Crystal record: Tl2NaSbO4 (I-4)

Tl2NaSbO4 was modelled from K2NaSbO4 (I-4) by replacing K by Tl.

How was it computed?
The geometry is from PBEsol (VASP, 520 eV cutoff) under symmetry constraints. Values from the hybrid HSE06 (VASP) and r2SCAN (GPAW) follow a separate relaxation.

Computing times, on virtual CPUs of a shared Intel Xeon server
Method | k-points | One run
PBEsol (VASP) | 6×6×6 | not given
r2SCAN (GPAW) | 6×6×6 | 13 min on 8 CPUs
B1WC (VASP) | 3×3×3 | not given
HSE06 (VASP) | 3×3×3 | not given
One run is the wall time to compute the 8-atom cell from scratch, at fixed geometry with those k-points, plus any analysis of its bands, orbitals and charges, which differs between methods. Semilocal runs correct the energies, forces and stresses of B1WC (VASP) and HSE06 (VASP) for a coarse k-mesh, and a single run's time leaves them out.

The cell's proportions changed by 26% as it relaxed. Spin-orbit coupling is left out of the properties listed below, though the crystal holds Sb and Tl. The HSE06 k-mesh is coarse, which can put its gap about 0.05 eV off.

Where are the atoms?
{"space_group": "I-4 (No. 82)", "abc_angstrom": [5.801, 5.801, 9.317], "angles": [90, 90, 90], "sites": [["O", "8g", 0.2155, 0.335, 0.1346], ["Na", "2b", 0, 0, 0.5], ["Tl", "2a", 0, 0, 0], ["Tl", "2d", 0.5, 0, 0.25], ["Sb", "2c", 0, 0.5, 0.25]]}

Na has 4 O at 2.28 Å; Tl has 4 O at 2.63 to 2.77 Å; Sb has 4 O at 1.91 Å.

What does the calculation predict?
Property | PBEsol | HSE06 | r2SCAN
Band gap (eV) | 1.92 | 3.24 | 2.42
Formation energy (eV/atom) | −1.146 | −1.129 | −1.239
Volume per atom (Å³) | 19.60 | 20.31 | 19.48
Harmonic-mean electron mass (m_e) | 0.719 | 0.633 | 0.717
Harmonic-mean hole mass (m_e) | n/a | n/a | 2.32
Mean electronic permittivity | 4.95 | n/a | n/a

In PBEsol the gap is indirect; the valence edge is mainly O p and Tl s; the conduction edge is mainly O p and Tl p. Local-orbital PBEsol in the program SIESTA has no result, as it relaxes the crystal to another structure. The machine-learned potential MACE-MPA-0 has no result, as it relaxes the parent to another structure.

What is known of its stability?
At 0 K, PBEsol finds it unstable, with imaginary vibration at the zone centre (down to 54i cm⁻¹).